Relaxed structures: MgZn2Te3

One point defect at a time was put into MgZn2Te3: Zn-on-Mg antisite; Mg-on-Zn antisite (site 1 of 2); Te vacancy (site 3 of 3). The perfect cell has 24 atoms. Its lattice was held, and the atoms relaxed.

MgZn2Te3 (Cmc21), relaxed in r2SCAN+D3(BJ)-ATM:
{"group": "Cmc2_1", "cell": {"a": 4.363, "b": 22.856, "c": 7.185}, "sites": [["Mg", "4a", 0, 0.4435, 0.0004], ["Te", "4a", 0, 0.1169, 0.3674], ["Te", "4a", 0, 0.223, 0.8707], ["Te", "4a", 0, 0.4402, 0.386], ["Zn", "4a", 0, 0.1151, 0.0002], ["Zn", "4a", 0, 0.2246, 0.5002]]}

A neutral Zn-on-Mg antisite in MgZn2Te3 (Cmc21), 24-atom cell, relaxed in HSE06:
24
Lattice="4.4046 0 7.2348 4.4046 0 -7.2348 -2.2023 11.5168 0" pbc="T T T"
Te 2.263 8.887 -4.552
Te 4.414 5.118 -4.543
Zn 4.415 2.607 -3.614
Zn 2.216 6.368 -3.622
Zn 4.405 10.186 -3.603
Te 4.394 2.679 -0.946
Te 2.202 6.392 -0.927
Te 6.607 6.392 -0.923
Te 4.406 10.132 -0.911
Te 0 10.156 -0.843
Mg 2.201 1.291 0.034
Mg 6.607 1.287 -0.032
Zn 0.001 5.168 0
Zn 4.404 5.172 0.004
Zn 2.197 8.892 -0.002
Zn 6.613 8.891 0.001
Te 4.396 5.146 2.696
Te 2.143 8.895 2.68
Te 2.203 1.26 2.833
Te 6.604 1.371 2.761
Zn 4.393 2.623 3.616
Zn 2.189 6.385 3.616
Mg 4.406 10.225 3.611
Te 4.414 2.678 6.284

A neutral Zn-on-Mg antisite in MgZn2Te3 (Cmc21), 24-atom cell, relaxed in PBEsol:
24
Lattice="4.352 0.0002 7.1604 4.352 0.0002 -7.1604 -2.1753 11.4249 0" pbc="T T T"
Te 4.365 5.075 -4.498
Te 2.248 8.794 -4.511
Zn 4.366 2.594 -3.578
Zn 2.192 6.307 -3.584
Zn 4.353 10.092 -3.565
Te 4.339 2.69 -0.945
Te 2.176 6.343 -0.921
Te 6.529 6.343 -0.916
Te 4.354 10.027 -0.904
Te 0 10.061 -0.823
Mg 2.175 1.282 0.041
Mg 6.528 1.273 -0.045
Zn 0.001 5.14 0.005
Zn 4.351 5.146 0.008
Zn 2.17 8.809 -0.003
Zn 6.536 8.809 0.002
Te 2.108 8.808 2.645
Te 6.524 1.382 2.739
Te 4.341 5.109 2.666
Te 2.177 1.24 2.832
Zn 4.335 2.614 3.576
Zn 2.162 6.332 3.581
Mg 4.355 10.148 3.568
Te 4.364 2.688 6.209

A neutral Zn-on-Mg antisite in MgZn2Te3 (Cmc21), 24-atom cell, relaxed in r2SCAN:
24
Lattice="4.3861 0 7.2176 4.3861 0 -7.2176 -2.1929 11.4818 0" pbc="T T T"
Te 4.397 5.101 -4.535
Te 2.257 8.851 -4.545
Zn 4.398 2.603 -3.603
Zn 2.209 6.344 -3.614
Zn 4.386 10.147 -3.593
Te 4.375 2.685 -0.948
Te 2.193 6.373 -0.928
Te 6.579 6.373 -0.924
Te 4.387 10.091 -0.912
Te 0 10.119 -0.835
Mg 2.192 1.289 0.039
Mg 6.579 1.284 -0.035
Zn 0.001 5.158 0.001
Zn 4.385 5.163 0.005
Zn 2.187 8.858 -0.002
Zn 6.586 8.857 0.003
Te 4.376 5.132 2.686
Te 2.13 8.861 2.669
Te 2.194 1.253 2.837
Te 6.575 1.376 2.757
Zn 4.372 2.622 3.609
Zn 2.179 6.365 3.608
Mg 4.388 10.195 3.605
Te 4.396 2.683 6.264

A neutral Zn-on-Mg antisite in MgZn2Te3 (Cmc21), 24-atom cell, relaxed in r2SCAN+D3(BJ)-ATM:
24
Lattice="4.3629 0 7.1849 4.3629 0 -7.1849 -2.1815 11.4279 0" pbc="T T T"
Te 4.375 5.077 -4.515
Te 2.245 8.808 -4.524
Zn 4.375 2.591 -3.587
Zn 2.197 6.313 -3.596
Zn 4.363 10.1 -3.577
Te 4.352 2.672 -0.944
Te 2.181 6.344 -0.925
Te 6.545 6.343 -0.92
Te 4.364 10.044 -0.908
Te 0 10.072 -0.833
Mg 2.18 1.282 0.039
Mg 6.544 1.275 -0.035
Zn 0.001 5.135 0.003
Zn 4.362 5.14 0.007
Zn 2.176 8.817 -0.001
Zn 6.551 8.816 0.004
Te 6.541 1.369 2.743
Te 4.353 5.109 2.674
Te 2.12 8.819 2.657
Te 2.182 1.245 2.823
Zn 4.348 2.61 3.592
Zn 2.167 6.335 3.593
Mg 4.365 10.149 3.587
Te 4.373 2.671 6.235

A neutral Mg-on-Zn antisite (site 1 of 2) in MgZn2Te3 (Cmc21), 24-atom cell, relaxed in HSE06:
24
Lattice="4.4046 0 7.2348 4.4046 0 -7.2348 -2.2023 11.5168 0" pbc="T T T"
Te 4.466 5.084 -4.568
Te 2.198 8.938 -4.622
Zn 4.42 2.611 -3.619
Mg 2.203 6.37 -3.624
Mg 4.407 10.222 -3.608
Te 4.406 2.672 -0.963
Te 6.607 6.378 -0.921
Te 2.202 6.397 -0.847
Te 0.014 10.151 -0.839
Te 4.39 10.151 -0.83
Mg 2.203 1.299 -0.004
Mg 6.607 1.301 0
Zn 0.004 5.151 0.001
Zn 4.401 5.151 -0.003
Zn 2.2 8.89 0.046
Zn 6.608 8.893 -0.04
Te 4.344 5.089 2.665
Te 2.205 8.838 2.699
Te 2.209 1.348 2.778
Te 6.601 1.385 2.781
Zn 4.39 2.623 3.618
Zn 2.203 6.339 3.625
Mg 4.399 10.247 3.617
Te 4.404 2.672 6.275

A neutral Mg-on-Zn antisite (site 1 of 2) in MgZn2Te3 (Cmc21), 24-atom cell, relaxed in PBEsol:
24
Lattice="4.352 0.0002 7.1604 4.352 0.0002 -7.1604 -2.1753 11.4249 0" pbc="T T T"
Te 2.17 8.86 -4.602
Te 4.424 5.035 -4.528
Zn 4.371 2.599 -3.583
Mg 2.177 6.317 -3.583
Mg 4.354 10.139 -3.571
Te 4.353 2.679 -0.964
Te 6.529 6.324 -0.915
Te 2.176 6.349 -0.823
Te 0.02 10.051 -0.819
Te 4.332 10.051 -0.807
Zn 6.53 8.81 -0.058
Mg 2.176 1.288 -0.008
Mg 6.529 1.291 -0.005
Zn 0.003 5.12 0.004
Zn 4.35 5.12 -0.001
Zn 2.173 8.807 0.061
Te 4.283 5.042 2.628
Te 2.179 8.736 2.676
Te 2.185 1.349 2.762
Te 6.522 1.397 2.764
Zn 4.336 2.615 3.58
Zn 2.178 6.273 3.594
Mg 4.347 10.173 3.576
Te 4.352 2.68 6.199

A neutral Mg-on-Zn antisite (site 1 of 2) in MgZn2Te3 (Cmc21), 24-atom cell, relaxed in r2SCAN:
24
Lattice="4.3861 0 7.2176 4.3861 0 -7.2176 -2.1929 11.4818 0" pbc="T T T"
Te 4.452 5.065 -4.562
Te 2.188 8.908 -4.623
Zn 4.404 2.608 -3.61
Mg 2.194 6.349 -3.614
Mg 4.388 10.189 -3.598
Te 4.387 2.676 -0.967
Te 6.58 6.358 -0.923
Te 2.193 6.379 -0.84
Te 0.016 10.112 -0.833
Te 4.369 10.112 -0.823
Mg 2.194 1.297 -0.003
Mg 6.579 1.299 0.001
Zn 0.004 5.14 0.002
Zn 4.383 5.14 -0.002
Zn 6.581 8.86 -0.045
Zn 2.191 8.856 0.055
Te 4.322 5.071 2.652
Te 2.196 8.798 2.693
Te 2.201 1.349 2.776
Te 6.573 1.391 2.779
Zn 4.37 2.622 3.611
Zn 2.194 6.312 3.617
Mg 4.381 10.217 3.609
Te 4.385 2.676 6.254

A neutral Mg-on-Zn antisite (site 1 of 2) in MgZn2Te3 (Cmc21), 24-atom cell, relaxed in r2SCAN+D3(BJ)-ATM:
24
Lattice="4.3629 0 7.1849 4.3629 0 -7.1849 -2.1815 11.4279 0" pbc="T T T"
Te 2.176 8.865 -4.603
Te 4.428 5.041 -4.541
Zn 4.381 2.595 -3.593
Mg 2.182 6.32 -3.596
Mg 4.365 10.142 -3.581
Te 4.364 2.664 -0.962
Te 6.545 6.327 -0.919
Te 2.181 6.349 -0.837
Te 0.017 10.065 -0.83
Te 4.346 10.065 -0.82
Mg 2.182 1.289 -0.003
Mg 6.544 1.292 0
Zn 0.003 5.117 0.003
Zn 4.36 5.116 -0.001
Zn 6.546 8.818 -0.046
Zn 2.179 8.816 0.056
Te 4.3 5.047 2.64
Te 2.184 8.756 2.682
Te 2.19 1.341 2.762
Te 6.538 1.384 2.765
Zn 4.347 2.609 3.595
Zn 2.182 6.282 3.603
Mg 4.358 10.171 3.592
Te 4.362 2.664 6.226

A neutral Te vacancy (site 3 of 3) in MgZn2Te3 (Cmc21), 24-atom cell, relaxed in HSE06:
23
Lattice="4.4046 0 7.2348 4.4046 0 -7.2348 -2.2023 11.5168 0" pbc="T T T"
Te 4.26 5.262 -4.511
Zn 2.188 7.303 -3.664
Zn 4.35 2.704 -3.628
Mg 0.358 9.898 -3.606
Mg 4.159 10.022 -3.609
Te 6.592 6.274 -0.965
Te 2.199 6.399 -0.955
Te 4.398 2.682 -0.929
Te 0.069 10.124 -0.78
Te 4.332 10.131 -0.789
Zn 6.605 8.838 -0.707
Mg 2.188 1.325 0.051
Mg 6.621 1.333 0.051
Zn 0.04 5.188 0.066
Zn 4.341 5.167 0.082
Zn 2.199 8.742 0.183
Te 4.51 5.193 2.733
Te 6.66 1.187 2.844
Te 2.149 1.284 2.846
Te 2.222 8.83 2.829
Zn 2.194 6.206 3.53
Zn 4.442 2.61 3.603
Te 4.409 2.693 6.288

A neutral Te vacancy (site 3 of 3) in MgZn2Te3 (Cmc21), 24-atom cell, relaxed in PBEsol:
23
Lattice="4.352 0.0002 7.1604 4.352 0.0002 -7.1604 -2.1753 11.4249 0" pbc="T T T"
Te 4.206 5.231 -4.464
Zn 4.298 2.686 -3.595
Zn 2.168 7.133 -3.642
Mg 0.432 9.742 -3.586
Mg 4.003 9.853 -3.606
Te 6.514 6.239 -0.959
Te 2.174 6.363 -0.952
Te 4.346 2.709 -0.928
Te 0.081 10.044 -0.763
Te 4.263 10.051 -0.782
Zn 6.523 8.788 -0.729
Mg 2.164 1.33 0.063
Mg 6.54 1.336 0.059
Zn 0.036 5.173 0.061
Zn 4.297 5.154 0.08
Zn 2.176 8.679 0.199
Te 4.471 5.168 2.71
Te 6.583 1.17 2.845
Te 2.194 8.758 2.815
Te 2.124 1.278 2.851
Zn 2.171 6.18 3.501
Zn 4.396 2.587 3.564
Te 4.357 2.717 6.215

A neutral Te vacancy (site 3 of 3) in MgZn2Te3 (Cmc21), 24-atom cell, relaxed in r2SCAN:
23
Lattice="4.3861 0 7.2176 4.3861 0 -7.2176 -2.1929 11.4818 0" pbc="T T T"
Te 4.243 5.25 -4.505
Zn 2.191 7.308 -3.664
Zn 4.332 2.703 -3.619
Mg 0.356 9.852 -3.595
Mg 4.128 9.966 -3.605
Te 6.563 6.253 -0.963
Te 2.19 6.379 -0.965
Te 4.379 2.687 -0.933
Te 0.067 10.084 -0.767
Te 4.316 10.092 -0.781
Zn 6.576 8.803 -0.702
Mg 2.179 1.323 0.055
Mg 6.592 1.332 0.053
Zn 0.043 5.179 0.065
Zn 4.319 5.157 0.082
Zn 2.193 8.704 0.182
Te 4.493 5.181 2.723
Te 6.631 1.188 2.846
Te 2.14 1.285 2.849
Te 2.212 8.789 2.814
Zn 2.186 6.181 3.525
Zn 4.422 2.611 3.596
Te 4.391 2.698 6.269

A neutral Te vacancy (site 3 of 3) in MgZn2Te3 (Cmc21), 24-atom cell, relaxed in r2SCAN+D3(BJ)-ATM:
23
Lattice="4.3629 0 7.1849 4.3629 0 -7.1849 -2.1815 11.4279 0" pbc="T T T"
Te 4.218 5.232 -4.483
Zn 2.182 7.241 -3.669
Zn 4.308 2.69 -3.601
Mg 0.381 9.785 -3.589
Mg 4.066 9.891 -3.604
Te 6.529 6.23 -0.952
Te 2.179 6.354 -0.969
Te 4.355 2.682 -0.925
Te 0.071 10.043 -0.767
Te 4.285 10.051 -0.784
Zn 6.54 8.774 -0.691
Mg 2.169 1.318 0.06
Mg 6.556 1.326 0.055
Zn 4.297 5.141 0.083
Zn 0.045 5.16 0.063
Zn 2.182 8.668 0.188
Te 4.478 5.164 2.715
Te 6.598 1.171 2.836
Te 2.128 1.273 2.842
Te 2.198 8.758 2.81
Zn 2.177 6.164 3.516
Zn 4.403 2.591 3.581
Te 4.368 2.689 6.242
